Relaxed structures: AuCoAs

Hydrostatic pressure was applied to AuCoAs. The atoms and the lattice relaxed at each pressure.

AuCoAs (P-62m), at 2.5 GPa, spin-polarized, relaxed in PBEsol (GPAW) (doubtful):
{"group": "P-62m", "cell": {"a": 7.236, "c": 2.915}, "sites": [["As", "1b", 0, 0, 0.5], ["As", "2c", "1/3", "2/3", 0], ["Au", "3f", 0, 0.3107, 0], ["Co", "3g", 0, 0.6493, 0.5]]}

AuCoAs (P-62m), at 5 GPa, spin-polarized, relaxed in PBEsol (GPAW) (doubtful):
{"group": "P-62m", "cell": {"a": 7.211, "c": 2.889}, "sites": [["As", "1b", 0, 0, 0.5], ["As", "2c", "1/3", "2/3", 0], ["Au", "3f", 0, 0.31, 0], ["Co", "3g", 0, 0.6467, 0.5]]}

AuCoAs (P-62m), at 7.5 GPa, spin-polarized, relaxed in PBEsol (GPAW) (doubtful):
{"group": "P-62m", "cell": {"a": 7.186, "c": 2.867}, "sites": [["As", "1b", 0, 0, 0.5], ["As", "2c", "1/3", "2/3", 0], ["Au", "3f", 0, 0.3095, 0], ["Co", "3g", 0, 0.6448, 0.5]]}
